Relaxed structures: Hf2Fe3Sn

Films of Hf2Fe3Sn with (10-10) faces were cut to different thicknesses. Each has the bulk's composition, and bare surfaces. Indices refer to the conventional cell of the ordered crystal (P63/mmc). The in-plane lattice was held at the bulk's, and all atoms relaxed.

The (10-10) surface of Hf2Fe3Sn (P63/mmc), 4.4 Å film, spin-polarized, relaxed in PBEsol:
12
Lattice="5.0551 0 0 0 8.2292 0 0 0 16.142" pbc="T T F"
Fe 2.528 2.057 6.447
Hf 0 0.503 6.645
Hf 0 3.612 6.645
Fe 1.073 6.172 7.73
Fe 3.982 6.172 7.73
Sn 2.528 0 8.071
Sn 2.528 4.115 8.071
Fe 1.073 2.057 8.412
Fe 3.982 2.057 8.412
Hf 0 4.618 9.497
Hf 0 7.726 9.497
Fe 2.528 6.172 9.695

The (10-10) surface of Hf2Fe3Sn (P63/mmc), 8.8 Å film, spin-polarized, relaxed in PBEsol:
24
Lattice="5.0551 0 0 0 8.2292 0 0 0 20.5199" pbc="T T F"
Fe 2.528 2.057 6.529
Hf 0 0.572 6.696
Hf 0 3.542 6.696
Fe 1.05 6.172 7.573
Fe 4.005 6.172 7.573
Sn 2.528 4.159 7.973
Sn 2.528 8.184 7.973
Fe 1.175 2.057 8.767
Fe 3.88 2.057 8.767
Hf 0 4.663 9.566
Hf 0 7.681 9.566
Fe 2.528 6.172 9.693
Fe 0 2.057 10.827
Hf 2.528 0.548 10.954
Hf 2.528 3.566 10.954
Fe 1.353 6.172 11.753
Fe 3.702 6.172 11.753
Sn 0 0.045 12.547
Sn 0 4.07 12.547
Fe 1.478 2.057 12.947
Fe 3.577 2.057 12.947
Hf 2.528 4.687 13.824
Hf 2.528 7.657 13.824
Fe 0 6.172 13.991

The (10-10) surface of Hf2Fe3Sn (P63/mmc), 13.1 Å film, spin-polarized, relaxed in PBEsol:
36
Lattice="5.0551 0 0 0 8.2292 0 0 0 24.8977" pbc="T T F"
Fe 2.528 2.057 6.547
Hf 0 0.581 6.693
Hf 0 3.534 6.693
Fe 1.054 6.172 7.551
Fe 4.001 6.172 7.551
Sn 2.528 4.153 7.981
Sn 2.528 8.191 7.981
Fe 1.177 2.057 8.803
Fe 3.878 2.057 8.803
Hf 0 4.66 9.541
Hf 0 7.684 9.541
Fe 2.528 6.172 9.677
Fe 0 2.057 10.858
Hf 2.528 0.567 10.97
Hf 2.528 3.548 10.97
Fe 1.367 6.172 11.704
Fe 3.688 6.172 11.704
Sn 0 0 12.449
Sn 0 4.115 12.449
Fe 1.367 2.057 13.194
Fe 3.688 2.057 13.194
Hf 2.528 4.681 13.928
Hf 2.528 7.662 13.928
Fe 0 6.172 14.04
Fe 2.528 2.057 15.221
Hf 0 0.545 15.357
Hf 0 3.569 15.357
Fe 1.177 6.172 16.094
Fe 3.878 6.172 16.094
Sn 2.528 0.038 16.917
Sn 2.528 4.077 16.917
Fe 1.054 2.057 17.347
Fe 4.001 2.057 17.347
Hf 0 4.695 18.204
Hf 0 7.649 18.204
Fe 2.528 6.172 18.351
